Relaxed structures: Co3Ag

Shear strain was applied to Co3Ag between [001] and [010]. The strain is the decrease of the right angle between them, in hundredths of a radian. Indices refer to the conventional cell of the ordered crystal (Imm2). Only the atoms relaxed in the strained cells.

Co3Ag (Imm2), +1.5% shear strain between [001] and [010], spin-polarized, relaxed in PBEsol (VASP):
{"group": "Cm", "cell": {"a": 17.602, "b": 2.566, "c": 4.381, "beta": 103.55}, "sites": [["Ag", "2a", 0.2604, 0.5, 0.8005], ["Ag", "2a", 0.4896, 0, 0.5379], ["Co", "2a", 0.0167, 0, 0.0653], ["Co", "2a", 0.1249, 0, 0.4969], ["Co", "2a", 0.125, 0.5, 0.9777], ["Co", "2a", 0.2334, 0, 0.2759], ["Co", "2a", 0.3535, 0.5, 0.3972], ["Co", "2a", 0.3965, 0, 0.9485]]}

Co3Ag (Imm2), +3% shear strain between [001] and [010], spin-polarized, relaxed in PBEsol (VASP):
{"group": "Cm", "cell": {"a": 17.54, "b": 2.566, "c": 4.382, "beta": 102.74}, "sites": [["Ag", "2a", 0.2604, 0.5, 0.7965], ["Ag", "2a", 0.4896, 0, 0.542], ["Co", "2a", 0.0166, 0, 0.0682], ["Co", "2a", 0.1249, 0, 0.4969], ["Co", "2a", 0.1251, 0.5, 0.978], ["Co", "2a", 0.2335, 0, 0.2731], ["Co", "2a", 0.3536, 0.5, 0.3932], ["Co", "2a", 0.3963, 0, 0.9521]]}

Co3Ag (Imm2), +4.5% shear strain between [001] and [010], spin-polarized, relaxed in PBEsol (VASP):
{"group": "Cm", "cell": {"a": 17.478, "b": 2.566, "c": 4.382, "beta": 101.93}, "sites": [["Ag", "2a", 0.2604, 0.5, 0.7928], ["Ag", "2a", 0.4897, 0, 0.5458], ["Co", "2a", 0.0165, 0, 0.0709], ["Co", "2a", 0.1248, 0, 0.497], ["Co", "2a", 0.1251, 0.5, 0.9785], ["Co", "2a", 0.2336, 0, 0.2705], ["Co", "2a", 0.3537, 0.5, 0.3895], ["Co", "2a", 0.3962, 0, 0.9549]]}
